Relaxed structures: Cu3V2O8

In Cu3V2O8, one Cu atom in 6 (4-fold site) was replaced by Al, Mn or Bi. All runs used one cell of 26 atoms, in which the atoms and the lattice relaxed.

Al substituting for Cu (4-fold site) in Cu3V2O8 (P-1), 1 in 6, spin-polarized, relaxed in r2SCAN:
{"group": "P-1", "cell": {"a": 5.504, "b": 7.25, "c": 8.039, "alpha": 70.53, "beta": 78.22, "gamma": 86.04}, "sites": [["Al", "1a", 0, 0, 0], ["Cu", "1h", 0.5, 0.5, 0.5], ["Cu", "2i", 0.1474, 0.118, 0.6004], ["Cu", "2i", 0.3714, 0.3824, 0.9101], ["O", "2i", 0.0204, 0.7849, 0.2006], ["O", "2i", 0.1917, 0.5767, 0.7249], ["O", "2i", 0.2038, 0.3954, 0.46], ["O", "2i", 0.2637, 0.9984, 0.4214], ["O", "2i", 0.2686, 0.9269, 0.8183], ["O", "2i", 0.2698, 0.1047, 0.0584], ["O", "2i", 0.2809, 0.4962, 0.0941], ["O", "2i", 0.4794, 0.7227, 0.2797], ["V", "2i", 0.0715, 0.5258, 0.2695], ["V", "2i", 0.4346, 0.9768, 0.2313]]}

Al substituting for Cu (4-fold site) in Cu3V2O8 (P-1), 1 in 6, spin-polarized, relaxed in PBEsol:
{"group": "P-1", "cell": {"a": 5.479, "b": 7.263, "c": 7.977, "alpha": 71.23, "beta": 77.72, "gamma": 86.68}, "sites": [["Al", "1a", 0, 0, 0], ["Cu", "1h", 0.5, 0.5, 0.5], ["Cu", "2i", 0.1507, 0.1186, 0.6011], ["Cu", "2i", 0.37, 0.3834, 0.9099], ["O", "2i", 0.0235, 0.7872, 0.1999], ["O", "2i", 0.1972, 0.3941, 0.4652], ["O", "2i", 0.1975, 0.5742, 0.7254], ["O", "2i", 0.2631, 0.0008, 0.4202], ["O", "2i", 0.2651, 0.9276, 0.8159], ["O", "2i", 0.2765, 0.1054, 0.0548], ["O", "2i", 0.2792, 0.4963, 0.0965], ["O", "2i", 0.4766, 0.7205, 0.2829], ["V", "2i", 0.0673, 0.5279, 0.2732], ["V", "2i", 0.4357, 0.9746, 0.2298]]}

Mn substituting for Cu (4-fold site) in Cu3V2O8 (P-1), 1 in 6, spin-polarized, relaxed in r2SCAN:
{"group": "P-1", "cell": {"a": 5.882, "b": 6.877, "c": 8.395, "alpha": 68.55, "beta": 83.9, "gamma": 80.0}, "sites": [["Cu", "1h", 0.5, 0.5, 0.5], ["Cu", "2i", 0.1307, 0.0854, 0.5976], ["Cu", "2i", 0.3744, 0.4312, 0.8914], ["Mn", "1a", 0, 0, 0], ["O", "2i", 0.0059, 0.7999, 0.2251], ["O", "2i", 0.106, 0.5804, 0.759], ["O", "2i", 0.198, 0.9693, 0.4186], ["O", "2i", 0.2434, 0.3873, 0.4461], ["O", "2i", 0.2484, 0.1057, 0.0512], ["O", "2i", 0.3031, 0.5371, 0.0766], ["O", "2i", 0.3906, 0.9205, 0.7485], ["O", "2i", 0.4899, 0.7002, 0.2723], ["V", "2i", 0.1168, 0.5297, 0.253], ["V", "2i", 0.3855, 0.9657, 0.2473]]}

Mn substituting for Cu (4-fold site) in Cu3V2O8 (P-1), 1 in 6, spin-polarized, relaxed in PBEsol:
{"group": "P-1", "cell": {"a": 5.848, "b": 6.876, "c": 8.365, "alpha": 68.57, "beta": 84.01, "gamma": 80.85}, "sites": [["Cu", "1h", 0.5, 0.5, 0.5], ["Cu", "2i", 0.1329, 0.0905, 0.5959], ["Cu", "2i", 0.3732, 0.4267, 0.8928], ["Mn", "1a", 0, 0, 0], ["O", "2i", 0.0085, 0.8018, 0.2245], ["O", "2i", 0.1078, 0.5752, 0.7608], ["O", "2i", 0.194, 0.9734, 0.4174], ["O", "2i", 0.2414, 0.3859, 0.4491], ["O", "2i", 0.2503, 0.1077, 0.0483], ["O", "2i", 0.3052, 0.5355, 0.0761], ["O", "2i", 0.389, 0.9246, 0.7464], ["O", "2i", 0.4838, 0.698, 0.2729], ["V", "2i", 0.1194, 0.5322, 0.253], ["V", "2i", 0.3828, 0.9648, 0.2467]]}

Bi substituting for Cu (4-fold site) in Cu3V2O8 (P-1), 1 in 6, spin-polarized, relaxed in r2SCAN:
{"group": "P-1", "cell": {"a": 5.987, "b": 7.141, "c": 8.373, "alpha": 71.66, "beta": 80.51, "gamma": 80.87}, "sites": [["Bi", "1a", 0, 0, 0], ["Cu", "1h", 0.5, 0.5, 0.5], ["Cu", "2i", 0.1716, 0.1285, 0.5736], ["Cu", "2i", 0.3726, 0.4361, 0.8878], ["O", "2i", 0.0305, 0.765, 0.2649], ["O", "2i", 0.1072, 0.5659, 0.7699], ["O", "2i", 0.2558, 0.3895, 0.43], ["O", "2i", 0.2763, 0.9827, 0.4218], ["O", "2i", 0.3006, 0.1067, 0.0723], ["O", "2i", 0.3065, 0.9414, 0.779], ["O", "2i", 0.3066, 0.5605, 0.0659], ["O", "2i", 0.4903, 0.2988, 0.7218], ["V", "2i", 0.1203, 0.5263, 0.2532], ["V", "2i", 0.4393, 0.9632, 0.2439]]}

Bi substituting for Cu (4-fold site) in Cu3V2O8 (P-1), 1 in 6, spin-polarized, relaxed in PBEsol:
{"group": "P-1", "cell": {"a": 5.989, "b": 7.147, "c": 8.313, "alpha": 72.0, "beta": 80.66, "gamma": 81.23}, "sites": [["Bi", "1a", 0, 0, 0], ["Cu", "1h", 0.5, 0.5, 0.5], ["Cu", "2i", 0.1794, 0.1319, 0.574], ["Cu", "2i", 0.3728, 0.4352, 0.8872], ["O", "2i", 0.0334, 0.7683, 0.2664], ["O", "2i", 0.1072, 0.5592, 0.7732], ["O", "2i", 0.2548, 0.3915, 0.4314], ["O", "2i", 0.2823, 0.9887, 0.4204], ["O", "2i", 0.3024, 0.942, 0.7799], ["O", "2i", 0.3033, 0.107, 0.0699], ["O", "2i", 0.3087, 0.5621, 0.0646], ["O", "2i", 0.4926, 0.2994, 0.7201], ["V", "2i", 0.1218, 0.5302, 0.2526], ["V", "2i", 0.4415, 0.9635, 0.2422]]}
